Relaxed structures: LaZn2

Biaxial strain was applied to LaZn2 in the (001) plane. Positive strain is tensile. The atoms and the rest of the lattice relaxed, so that the only stress is the imposed one.

LaZn2 (Imma), relaxed in r2SCAN (VASP):
{"group": "Imma", "cell": {"a": 4.674, "b": 7.623, "c": 7.432}, "sites": [["La", "4e", 0, 0.25, 0.5448], ["Zn", "8h", 0, 0.0643, 0.1636]]}

LaZn2 (Imma), -0.8% biaxial strain in the (001) plane, relaxed in r2SCAN (VASP):
{"group": "Imma", "cell": {"a": 4.636, "b": 7.561, "c": 7.528}, "sites": [["La", "4e", 0, 0.25, 0.5416], ["Zn", "8h", 0, 0.0623, 0.1641]]}

LaZn2 (Imma), -0.8% biaxial strain in the (001) plane, relaxed in PBEsol (VASP):
{"group": "Imma", "cell": {"a": 4.578, "b": 7.47, "c": 7.391}, "sites": [["La", "4e", 0, 0.25, 0.5478], ["Zn", "8h", 0, 0.0651, 0.1636]]}

LaZn2 (Imma), +0.8% biaxial strain in the (001) plane, relaxed in r2SCAN (VASP):
{"group": "Imma", "cell": {"a": 4.711, "b": 7.683, "c": 7.349}, "sites": [["La", "4e", 0, 0.25, 0.5471], ["Zn", "8h", 0, 0.066, 0.163]]}

LaZn2 (Imma), +0.8% biaxial strain in the (001) plane, relaxed in PBEsol (VASP):
{"group": "Imma", "cell": {"a": 4.652, "b": 7.591, "c": 7.216}, "sites": [["La", "4e", 0, 0.25, 0.553], ["Zn", "8h", 0, 0.0687, 0.1625]]}

LaZn2 (Imma), +1.6% biaxial strain in the (001) plane, relaxed in r2SCAN (VASP):
{"group": "Imma", "cell": {"a": 4.748, "b": 7.744, "c": 7.257}, "sites": [["La", "4e", 0, 0.25, 0.5505], ["Zn", "8h", 0, 0.0687, 0.1618]]}

LaZn2 (Imma), +1.6% biaxial strain in the (001) plane, relaxed in PBEsol (VASP):
{"group": "Imma", "cell": {"a": 4.689, "b": 7.651, "c": 7.129}, "sites": [["La", "4e", 0, 0.25, 0.5559], ["Zn", "8h", 0, 0.0706, 0.1619]]}

LaZn2 (Imma), +1.6% biaxial strain in the (001) plane, other dimensions held, relaxed in r2SCAN (VASP):
{"group": "Imma", "cell": {"a": 4.748, "b": 7.744, "c": 7.431}, "sites": [["La", "4e", 0, 0.25, 0.5428], ["Zn", "8h", 0, 0.0639, 0.1631]]}

LaZn2 (Imma), +1.6% biaxial strain in the (001) plane, other dimensions held, relaxed in PBEsol (VASP):
{"group": "Imma", "cell": {"a": 4.689, "b": 7.651, "c": 7.3}, "sites": [["La", "4e", 0, 0.25, 0.5486], ["Zn", "8h", 0, 0.0667, 0.1629]]}
